Monoclinic InGaScN3 from first principles

This crystal was modelled from InGaAlN3 (P21; itself made from YGa2N3 by substitution) by replacing Al by Sc.

How was it computed?
VASP relaxed the cell in LDA, with PBE PAW potentials (N, Sc_sv, Ga_d, In_d), a 520 eV cutoff, Gaussian smearing of 0.02 eV. That geometry also served for the hybrid B3LYP (VASP) and r2SCAN (GPAW). A copy was also relaxed with the machine-learned potential PET-OMat-S+D3(BJ).

Computing times, on virtual CPUs of a shared server
Method | k-points | One run
LDA (VASP) | 6×5×6 | not given
r2SCAN (GPAW) | 6×5×6 | 29 min on 8 CPUs
B3LYP (VASP) | 3×3×3 | not given
PET-OMat-S+D3(BJ) | n/a | under 1 s on 1 CPU
One run is the wall time to compute the 12-atom cell from scratch, at fixed geometry with those k-points, plus any analysis of its bands, orbitals and charges, which differs between methods.

Where are the atoms?
The crystal is monoclinic, P21 (No. 4), with a = 5.862 Å, b = 5.312 Å, c = 5.874 Å, β = 119.9°. Its sites are N 2a (0.004, 0.144, 0.356), 2a (0.319, 0.622, 0.345), 2a (0.693, 0.608, 0.019); Sc 2a (0.326, 0.015, 0.333); Ga 2a (0.002, 0.509, 0.343); In 2a (0.673, 0.014, 0.003). Sc has 4 N at 2.07 to 2.09 Å; In has 4 N at 2.13 to 2.16 Å; Ga has 4 N at 1.93 to 1.95 Å.

What does the calculation predict?
Property | Method and value
Band gap (eV) | LDA gives 2.21, B3LYP gives 3.88, r2SCAN gives 2.69
Formation energy (eV/atom) | LDA gives −0.962, PET-OMat-S+D3(BJ) gives −0.792
Volume per atom (Å³) | LDA gives 13.22, PET-OMat-S+D3(BJ) gives 13.73
Bulk modulus (GPa) | PET-OMat-S+D3(BJ) gives 145
Harmonic-mean electron mass (m_e) | LDA gives 0.416
Harmonic-mean hole mass (m_e) | LDA gives 3.54

In LDA the gap is indirect; the valence edge is mainly N p.

What is known of its stability?
At 0 K, PET-OMat-S+D3(BJ) finds no imaginary vibration in a supercell of 24 atoms.